Computed properties of Sr3Ca3Au2Hg2 (Amm2)

The starting structure is that of Ca3Hg2 (P4/mbm), with half of the Hg replaced by Au and half of the Ca replaced by Sr in one ordered arrangement.

PBEsol: plane-wave DFT (Quantum ESPRESSO), gave the structure
PET-OMAD-S: machine-learned potential, relaxed for itself

Computing times, on virtual CPUs of a shared server
Method | k-points | One run
PBEsol (Quantum ESPRESSO) | 7×4×4 | 2 min on 8 CPUs
PET-OMAD-S | n/a | under 1 s on 1 CPU
One run is the wall time to compute the 10-atom cell from scratch, at fixed geometry with those k-points, plus any analysis of its bands, orbitals and charges, which differs between methods.

The density of states is a broadened average over interpolated bands, and can be 20% or more from the value at the Fermi level itself. The k-mesh alone can make changes of about 3% in the density of states, so its trend here is hardly resolved.

Orthorhombic, Amm2 (No. 38), with a = 4.306 Å, b = 11.785 Å, c = 11.948 Å
Ca 4d (0, 0.2468, 0.2458), 2b (1/2, 0, 0.1548)
Sr 4e (1/2, 0.1700, 0.4979), 2b (1/2, 0, 0.8482)
Au 4d (0, 0.1277, 0.0086)
Hg 2a (0, 0, 0.6358), 2a (0, 0, 0.3564)

Property | Method and value
Formation energy (eV/atom) | PBEsol gives −0.566, PET-OMAD-S gives −0.557
Volume per atom (Å³) | PBEsol gives 30.32, PET-OMAD-S gives 30.33
Bulk modulus (GPa) | PET-OMAD-S gives 32
Density of states at E_F (states/eV per atom) | PBEsol gives 0.56

It has no band gap in PBEsol. With 10×5×5 k-points in place of 7×4×4, PBEsol gives a density of states at E_F of 0.61 states/eV per atom.

At 0 K, PET-OMAD-S finds no imaginary vibration in a supercell of 20 atoms.